Relaxed structures: Li2Ga

A uniaxial stress strained Li2Ga along [010]. Positive strain is tensile. The atoms and the rest of the lattice relaxed, so that the only stress is the imposed one.

Li2Ga (Cmcm), relaxed in r2SCAN (our DFT code):
{"group": "Cmcm", "cell": {"a": 4.517, "b": 9.381, "c": 4.319}, "sites": [["Ga", "4c", 0, 0.4241, 0.75], ["Li", "4c", 0, 0.0878, 0.75], ["Li", "4c", 0, 0.2606, 0.25]]}

Li2Ga (Cmcm), relaxed in r2SCAN+SOC (our DFT code):
{"group": "Cmcm", "cell": {"a": 4.517, "b": 9.377, "c": 4.319}, "sites": [["Ga", "4c", 0, 0.4241, 0.75], ["Li", "4c", 0, 0.0879, 0.75], ["Li", "4c", 0, 0.2607, 0.25]]}

Li2Ga (Cmcm), relaxed in HSE06 (our DFT code):
{"group": "Cmcm", "cell": {"a": 4.5, "b": 9.5, "c": 4.315}, "sites": [["Ga", "4c", 0, 0.424, 0.75], ["Li", "4c", 0, 0.0878, 0.75], ["Li", "4c", 0, 0.2605, 0.25]]}

Li2Ga (Cmcm), -2% uniaxial strain along [010], relaxed in r2SCAN (our DFT code):
{"group": "Cmcm", "cell": {"a": 4.535, "b": 9.194, "c": 4.335}, "sites": [["Ga", "4c", 0, 0.4231, 0.75], ["Li", "4c", 0, 0.089, 0.75], ["Li", "4c", 0, 0.2603, 0.25]]}

Li2Ga (Cmcm), -2% uniaxial strain along [010], relaxed in PBEsol (our DFT code):
{"group": "Cmcm", "cell": {"a": 4.498, "b": 9.13, "c": 4.323}, "sites": [["Ga", "4c", 0, 0.4218, 0.75], ["Li", "4c", 0, 0.0887, 0.75], ["Li", "4c", 0, 0.2592, 0.25]]}

Li2Ga (Cmcm), -2% uniaxial strain along [010], relaxed in LDA (VASP):
{"group": "Cmcm", "cell": {"a": 4.427, "b": 8.962, "c": 4.26}, "sites": [["Ga", "4c", 0, 0.4216, 0.75], ["Li", "4c", 0, 0.0891, 0.75], ["Li", "4c", 0, 0.2592, 0.25]]}

Li2Ga (Cmcm), -2% uniaxial strain along [010], relaxed in r2SCAN+SOC (our DFT code):
{"group": "Cmcm", "cell": {"a": 4.535, "b": 9.189, "c": 4.336}, "sites": [["Ga", "4c", 0, 0.4231, 0.75], ["Li", "4c", 0, 0.0891, 0.75], ["Li", "4c", 0, 0.2603, 0.25]]}

Li2Ga (Cmcm), -2% uniaxial strain along [010], relaxed in HSE06 (our DFT code):
{"group": "Cmcm", "cell": {"a": 4.525, "b": 9.31, "c": 4.332}, "sites": [["Ga", "4c", 0, 0.4233, 0.75], ["Li", "4c", 0, 0.0892, 0.75], ["Li", "4c", 0, 0.2604, 0.25]]}

Li2Ga (Cmcm), -1% uniaxial strain along [010], relaxed in r2SCAN (our DFT code):
{"group": "Cmcm", "cell": {"a": 4.525, "b": 9.288, "c": 4.327}, "sites": [["Ga", "4c", 0, 0.4236, 0.75], ["Li", "4c", 0, 0.0885, 0.75], ["Li", "4c", 0, 0.2605, 0.25]]}

Li2Ga (Cmcm), -1% uniaxial strain along [010], relaxed in PBEsol (our DFT code):
{"group": "Cmcm", "cell": {"a": 4.488, "b": 9.224, "c": 4.313}, "sites": [["Ga", "4c", 0, 0.4222, 0.75], ["Li", "4c", 0, 0.0882, 0.75], ["Li", "4c", 0, 0.2593, 0.25]]}

Li2Ga (Cmcm), -1% uniaxial strain along [010], relaxed in LDA (VASP):
{"group": "Cmcm", "cell": {"a": 4.417, "b": 9.054, "c": 4.251}, "sites": [["Ga", "4c", 0, 0.422, 0.75], ["Li", "4c", 0, 0.0886, 0.75], ["Li", "4c", 0, 0.2593, 0.25]]}

Li2Ga (Cmcm), -1% uniaxial strain along [010], relaxed in r2SCAN+SOC (our DFT code):
{"group": "Cmcm", "cell": {"a": 4.526, "b": 9.283, "c": 4.328}, "sites": [["Ga", "4c", 0, 0.4237, 0.75], ["Li", "4c", 0, 0.0885, 0.75], ["Li", "4c", 0, 0.2605, 0.25]]}

Li2Ga (Cmcm), -1% uniaxial strain along [010], relaxed in HSE06 (our DFT code):
{"group": "Cmcm", "cell": {"a": 4.512, "b": 9.405, "c": 4.324}, "sites": [["Ga", "4c", 0, 0.4237, 0.75], ["Li", "4c", 0, 0.0886, 0.75], ["Li", "4c", 0, 0.2605, 0.25]]}

Li2Ga (Cmcm), +1% uniaxial strain along [010], relaxed in r2SCAN (our DFT code):
{"group": "Cmcm", "cell": {"a": 4.507, "b": 9.476, "c": 4.31}, "sites": [["Ga", "4c", 0, 0.4245, 0.75], ["Li", "4c", 0, 0.0871, 0.75], ["Li", "4c", 0, 0.2607, 0.25]]}

Li2Ga (Cmcm), +1% uniaxial strain along [010], relaxed in PBEsol (our DFT code):
{"group": "Cmcm", "cell": {"a": 4.467, "b": 9.41, "c": 4.291}, "sites": [["Ga", "4c", 0, 0.4228, 0.75], ["Li", "4c", 0, 0.0869, 0.75], ["Li", "4c", 0, 0.2593, 0.25]]}

Li2Ga (Cmcm), +1% uniaxial strain along [010], relaxed in LDA (VASP):
{"group": "Cmcm", "cell": {"a": 4.397, "b": 9.236, "c": 4.229}, "sites": [["Ga", "4c", 0, 0.4226, 0.75], ["Li", "4c", 0, 0.0874, 0.75], ["Li", "4c", 0, 0.2594, 0.25]]}

Li2Ga (Cmcm), +1% uniaxial strain along [010], relaxed in r2SCAN+SOC (our DFT code):
{"group": "Cmcm", "cell": {"a": 4.508, "b": 9.471, "c": 4.311}, "sites": [["Ga", "4c", 0, 0.4246, 0.75], ["Li", "4c", 0, 0.0872, 0.75], ["Li", "4c", 0, 0.2608, 0.25]]}

Li2Ga (Cmcm), +1% uniaxial strain along [010], relaxed in HSE06 (our DFT code):
{"group": "Cmcm", "cell": {"a": 4.488, "b": 9.595, "c": 4.306}, "sites": [["Ga", "4c", 0, 0.4243, 0.75], ["Li", "4c", 0, 0.0871, 0.75], ["Li", "4c", 0, 0.2604, 0.25]]}

Li2Ga (Cmcm), +2% uniaxial strain along [010], relaxed in r2SCAN (our DFT code):
{"group": "Cmcm", "cell": {"a": 4.497, "b": 9.569, "c": 4.301}, "sites": [["Ga", "4c", 0, 0.4248, 0.75], ["Li", "4c", 0, 0.0864, 0.75], ["Li", "4c", 0, 0.2607, 0.25]]}

Li2Ga (Cmcm), +2% uniaxial strain along [010], relaxed in PBEsol (our DFT code):
{"group": "Cmcm", "cell": {"a": 4.455, "b": 9.503, "c": 4.279}, "sites": [["Ga", "4c", 0, 0.423, 0.75], ["Li", "4c", 0, 0.0862, 0.75], ["Li", "4c", 0, 0.2592, 0.25]]}

Li2Ga (Cmcm), +2% uniaxial strain along [010], relaxed in LDA (VASP):
{"group": "Cmcm", "cell": {"a": 4.385, "b": 9.328, "c": 4.217}, "sites": [["Ga", "4c", 0, 0.4228, 0.75], ["Li", "4c", 0, 0.0868, 0.75], ["Li", "4c", 0, 0.2594, 0.25]]}

Li2Ga (Cmcm), +2% uniaxial strain along [010], relaxed in r2SCAN+SOC (our DFT code):
{"group": "Cmcm", "cell": {"a": 4.497, "b": 9.564, "c": 4.301}, "sites": [["Ga", "4c", 0, 0.4249, 0.75], ["Li", "4c", 0, 0.0865, 0.75], ["Li", "4c", 0, 0.2608, 0.25]]}

Li2Ga (Cmcm), +2% uniaxial strain along [010], relaxed in HSE06 (our DFT code):
{"group": "Cmcm", "cell": {"a": 4.477, "b": 9.69, "c": 4.292}, "sites": [["Ga", "4c", 0, 0.4243, 0.75], ["Li", "4c", 0, 0.0863, 0.75], ["Li", "4c", 0, 0.2603, 0.25]]}

Li2Ga (Cmcm), +2% uniaxial strain along [010], other dimensions held, relaxed in r2SCAN (our DFT code):
{"group": "Cmcm", "cell": {"a": 4.516, "b": 9.569, "c": 4.319}, "sites": [["Ga", "4c", 0, 0.425, 0.75], ["Li", "4c", 0, 0.0864, 0.75], ["Li", "4c", 0, 0.2609, 0.25]]}

Li2Ga (Cmcm), +2% uniaxial strain along [010], other dimensions held, relaxed in PBEsol (our DFT code):
{"group": "Cmcm", "cell": {"a": 4.478, "b": 9.503, "c": 4.303}, "sites": [["Ga", "4c", 0, 0.4232, 0.75], ["Li", "4c", 0, 0.0862, 0.75], ["Li", "4c", 0, 0.2594, 0.25]]}

Li2Ga (Cmcm), +2% uniaxial strain along [010], other dimensions held, relaxed in LDA (VASP):
{"group": "Cmcm", "cell": {"a": 4.407, "b": 9.328, "c": 4.24}, "sites": [["Ga", "4c", 0, 0.423, 0.75], ["Li", "4c", 0, 0.0868, 0.75], ["Li", "4c", 0, 0.2596, 0.25]]}

Li2Ga (Cmcm), +2% uniaxial strain along [010], other dimensions held, relaxed in r2SCAN+SOC (our DFT code):
{"group": "Cmcm", "cell": {"a": 4.517, "b": 9.564, "c": 4.319}, "sites": [["Ga", "4c", 0, 0.425, 0.75], ["Li", "4c", 0, 0.0865, 0.75], ["Li", "4c", 0, 0.261, 0.25]]}

Li2Ga (Cmcm), +2% uniaxial strain along [010], other dimensions held, relaxed in HSE06 (our DFT code):
{"group": "Cmcm", "cell": {"a": 4.5, "b": 9.69, "c": 4.315}, "sites": [["Ga", "4c", 0, 0.4246, 0.75], ["Li", "4c", 0, 0.0864, 0.75], ["Li", "4c", 0, 0.2606, 0.25]]}
